Relaxed structures: Cs4AgI3

In Cs4AgI3, one I atom in 12 (site 2 of 2) was replaced by Se or Te. All runs used one cell of 32 atoms, in which the atoms and the lattice relaxed.

Cs4AgI3 (Cmmm), relaxed in r2SCAN:
{"group": "Cmmm", "cell": {"a": 10.989, "b": 15.509, "c": 5.476}, "sites": [["Ag", "2c", 0, 0.5, 0.5], ["Cs", "4g", 0.2477, 0.5, 0], ["Cs", "4j", 0, 0.2516, 0.5], ["I", "2d", 0, 0, 0.5], ["I", "4e", 0.25, 0.25, 0]]}

Cs4AgI3 (Cmmm), relaxed in PBEsol:
{"group": "Cmmm", "cell": {"a": 10.772, "b": 15.202, "c": 5.367}, "sites": [["Ag", "2c", 0, 0.5, 0.5], ["Cs", "4g", 0.2474, 0.5, 0], ["Cs", "4j", 0, 0.2518, 0.5], ["I", "2d", 0, 0, 0.5], ["I", "4e", 0.25, 0.25, 0]]}

Se substituting for I (site 2 of 2) in Cs4AgI3 (Cmmm), 1 in 12, spin-polarized, relaxed in r2SCAN:
{"group": "C2/m", "cell": {"a": 18.921, "b": 21.635, "c": 11.031, "beta": 125.29}, "sites": [["Ag", "8j", 0.2491, 0.375, 0.4998], ["Cs", "4i", 0.2373, 0.5, 0.7392], ["Cs", "4i", 0.2496, 0.5, 0.2489], ["Cs", "8j", 0.0005, 0.3829, 0.7366], ["Cs", "8j", 0.0016, 0.1261, 0.248], ["Cs", "8j", 0.2489, 0.2506, 0.2488], ["I", "2a", 0, 0, 0], ["I", "2b", 0, 0.5, 0], ["I", "2c", 0, 0, 0.5], ["I", "4g", 0, 0.2553, 0], ["I", "4h", 0, 0.2492, 0.5], ["I", "8j", 0.2479, 0.1256, 0.9974], ["Se", "2d", 0, 0.5, 0.5]]}

Se substituting for I (site 2 of 2) in Cs4AgI3 (Cmmm), 1 in 12, spin-polarized, relaxed in PBEsol:
{"group": "C2/m", "cell": {"a": 18.49, "b": 21.253, "c": 10.798, "beta": 125.07}, "sites": [["Ag", "8j", 0.2484, 0.3749, 0.4996], ["Cs", "4i", 0.2362, 0.5, 0.7389], ["Cs", "4i", 0.2495, 0.5, 0.2493], ["Cs", "8j", 0.0012, 0.3824, 0.7365], ["Cs", "8j", 0.0024, 0.1258, 0.2484], ["Cs", "8j", 0.2489, 0.2505, 0.2489], ["I", "2a", 0, 0, 0], ["I", "2b", 0, 0.5, 0], ["I", "2c", 0, 0, 0.5], ["I", "4g", 0, 0.2549, 0], ["I", "4h", 0, 0.2482, 0.5], ["I", "8j", 0.2472, 0.1257, 0.9963], ["Se", "2d", 0, 0.5, 0.5]]}

Te substituting for I (site 2 of 2) in Cs4AgI3 (Cmmm), 1 in 12, spin-polarized, relaxed in r2SCAN:
{"group": "C2/m", "cell": {"a": 18.773, "b": 21.955, "c": 10.986, "beta": 124.36}, "sites": [["Ag", "8j", 0.2454, 0.3759, 0.4985], ["Cs", "4i", 0.2476, 0.5, 0.7544], ["Cs", "4i", 0.2489, 0.5, 0.2512], ["Cs", "8j", 0.0041, 0.3754, 0.7512], ["Cs", "8j", 0.0044, 0.1247, 0.2535], ["Cs", "8j", 0.25, 0.2507, 0.7485], ["I", "2a", 0, 0, 0], ["I", "2b", 0, 0.5, 0], ["I", "2c", 0, 0, 0.5], ["I", "4g", 0, 0.2495, 0], ["I", "4h", 0, 0.2478, 0.5], ["I", "8j", 0.245, 0.1262, 0.9914], ["Te", "2d", 0, 0.5, 0.5]]}

Te substituting for I (site 2 of 2) in Cs4AgI3 (Cmmm), 1 in 12, spin-polarized, relaxed in PBEsol:
{"group": "C2/m", "cell": {"a": 18.442, "b": 21.41, "c": 10.817, "beta": 124.54}, "sites": [["Ag", "8j", 0.2473, 0.375, 0.4994], ["Cs", "4i", 0.2461, 0.5, 0.7518], ["Cs", "4i", 0.2488, 0.5, 0.2503], ["Cs", "8j", 0.0023, 0.3768, 0.7482], ["Cs", "8j", 0.003, 0.1249, 0.2519], ["Cs", "8j", 0.2499, 0.2492, 0.2505], ["I", "2a", 0, 0, 0], ["I", "2b", 0, 0.5, 0], ["I", "2c", 0, 0, 0.5], ["I", "4g", 0, 0.25, 0], ["I", "4h", 0, 0.248, 0.5], ["I", "8j", 0.2461, 0.1262, 0.9925], ["Te", "2d", 0, 0.5, 0.5]]}
